GaAlPBi (P3m1)

GaAlPBi was built from GaAlPSb (P3m1; itself made from GaSb by substitution) by replacing Sb by Bi.

We optimised the atoms and lattice with plane-wave r2SCAN in our DFT code, keeping the symmetry. For comparison we relaxed it with PBEsol (our DFT code) and the machine-learned potential PET-OMat-S.

Computing times, on virtual CPUs of a shared AMD EPYC server
Method | k-points | One run
r2SCAN (our DFT code) | 11×11×6 | 50 s on 1 CPU
PBEsol (our DFT code) | 11×11×6 | 28 s on 1 CPU
r2SCAN+rVV10 (VASP) | 11×11×6 | not given
HSE06 (our DFT code) | 10×10×6 | 1.9 min on 6 CPUs
PET-OMat-S | n/a | under 1 s on 1 CPU
One run is the wall time to compute the 4-atom cell from scratch, at fixed geometry with those k-points, plus any analysis of its bands, orbitals and charges, which differs between methods.

The formation energy's elemental references include orthorhombic P. For the thermal conductivity, force constants were fitted to randomly displaced supercells, with k-meshes of their own, for the phonons' Boltzmann equation with three-phonon, four-phonon and isotope scattering. The crystal is perfect, ordered and at its 0 K volume, and conduction and scattering by electrons are left out. With r2SCAN or PBEsol, half of about 90 measured crystals came within a fifth and nine in ten within a factor of 2, not counting the softest and most anharmonic, for which no value is given. Where a gap was too narrow for Born charges, long-range dipole forces are left out, which in tests changed a value by up to about 10%. A random alloy can conduct several times less than an ordered one, and tens of times less if its masses differ widely.

The crystal is trigonal (P3m1). Its primitive cell in POSCAR format:
GaAlPBi
1.0
4.1454 0 0
-2.0727 3.5901 0
0 0 6.8954
Al P Ga Bi
1 1 1 1
Direct
0 0 0.4712
0.6667 0.3333 0.3767
0.6667 0.3333 0.0316
0 0 0.8703

At 0 K, r2SCAN finds no imaginary vibration at the zone centre, though PBEsol finds a vibration that is very soft or unstable.

Property | Method and value
Formation energy (eV/atom) | r2SCAN gives −0.213, PBEsol gives −0.108, PET-OMat-S gives −0.126
Volume per atom (Å³) | r2SCAN gives 25.66, PBEsol gives 25.44, PET-OMat-S gives 26.57
Mean lattice thermal conductivity at 300 K (W/(m K)) | r2SCAN gives 17.5
Bulk modulus (GPa) | PBEsol gives 57, PET-OMat-S gives 48

It has no band gap in r2SCAN.